Crystal record: RhNiAgIn3 (Amm2)

This crystal was modelled from RhNiAgAl3 (Amm2; itself made from NiAl by substitution) by replacing Al by In.

How was it computed?
VASP relaxed the cell in r2SCAN, with PBE PAW potentials (Ni, Rh_pv, Ag, In_d), a 450 eV cutoff, Gaussian smearing of 0.1 eV. A copy was also relaxed with PBEsol (VASP), the machine-learned potential MACE-MPA-0 and BEEF-vdW (VASP).

Computing times, on virtual CPUs of a shared Intel Xeon server
Method | k-points | One run
r2SCAN (VASP) | 12×9×9 | 2.8 min on 16 CPUs
PBEsol (VASP) | 12×9×9 | 2.8 min on 4 CPUs
BEEF-vdW (VASP) | 12×9×9 | 3.1 min on 4 CPUs
MACE-MPA-0 | n/a | under 1 s on 1 CPU
One run is the wall time to compute the 6-atom cell from scratch, at fixed geometry with those k-points, plus any analysis of its bands, orbitals and charges, which differs between methods.

The properties listed below are for a state with no moment on Ni. BEEF-vdW is a GGA with nonlocal correlation for dispersion forces, fitted with surface chemistry in mind. The density of states is a broadened average over interpolated bands, and can be 20% or more from the value at the Fermi level itself.

What does the calculation predict?
Formation energy (eV/atom): r2SCAN gives −0.169, PBEsol gives −0.157, MACE-MPA-0 gives −0.132, BEEF-vdW gives −0.112
Volume per atom (Å³): r2SCAN gives 17.09, PBEsol gives 16.74, MACE-MPA-0 gives 17.60, BEEF-vdW gives 18.06
Density of states at E_F (states/eV per atom): r2SCAN gives 0.41, PBEsol gives 0.43, BEEF-vdW gives 0.47

It has no band gap in r2SCAN, and the states at the Fermi level are mainly Rh d and Ni d.

What is known of its stability?
At 0 K, MACE-MPA-0 finds almost no stiffness against one strain.

Where are the atoms?
The crystal is orthorhombic, Amm2 (No. 38), with a = 3.226 Å, b = 4.589 Å, c = 13.853 Å. Its sites are In 2a (0, 0, 0.9929), 2a (0, 0, 0.3252), 2a (0, 0, 0.6812); Ni 2b (1/2, 0, 0.8392); Rh 2b (1/2, 0, 0.1563); Ag 2b (1/2, 0, 0.5052).